Computed properties of Ta12SnRh3 (Fm-3)

Ta12SnRh3 was derived from Ta3Ir (Pm-3n) by replacing 75% of the Ir by Rh in an ordered pattern, then replacing Ir by Sn.

How was it computed?
VASP relaxed the cell in r2SCAN, with PBE PAW potentials (Rh_pv, Sn_d, Ta_pv), a 450 eV cutoff, Gaussian smearing of 0.1 eV. A copy was also relaxed with the machine-learned potential PET-OMat-S.

Computing times, on virtual CPUs of a shared Intel Xeon server
Method | k-points | One run
r2SCAN (VASP) | 6×6×6 | not given
r2SCAN (GPAW) | 6×6×6 | 29 min on 8 CPUs
OFR2 (VASP) | 6×6×6 | not given
PET-OMat-S | n/a | under 1 s on 1 CPU
One run is the wall time to compute the 16-atom cell from scratch, at fixed geometry with those k-points, plus any analysis of its bands, orbitals and charges, which differs between methods.

The density of states is a broadened average over interpolated bands, and can be 20% or more from the value at the Fermi level itself.

Where are the atoms?
Cubic, Fm-3 (No. 202), with a = 10.368 Å
Ta 48h (0, 0.2541, 0.1263)
Rh 8c (1/4, 1/4, 1/4), 4b (0, 0, 1/2)
Sn 4a (0, 0, 0)

What is known of its stability?
At 0 K, PET-OMat-S finds no imaginary vibration at the zone centre.

What does the calculation predict?
Formation energy (eV/atom): r2SCAN gives −0.247, PET-OMat-S gives −0.257
Volume per atom (Å³): r2SCAN gives 17.42, PET-OMat-S gives 17.57
Bulk modulus (GPa): PET-OMat-S gives 203
Density of states within 0.4 eV of E_F (states/eV per atom): r2SCAN gives 0.84

It has no band gap in r2SCAN, and the states at the Fermi level are mainly Ta d.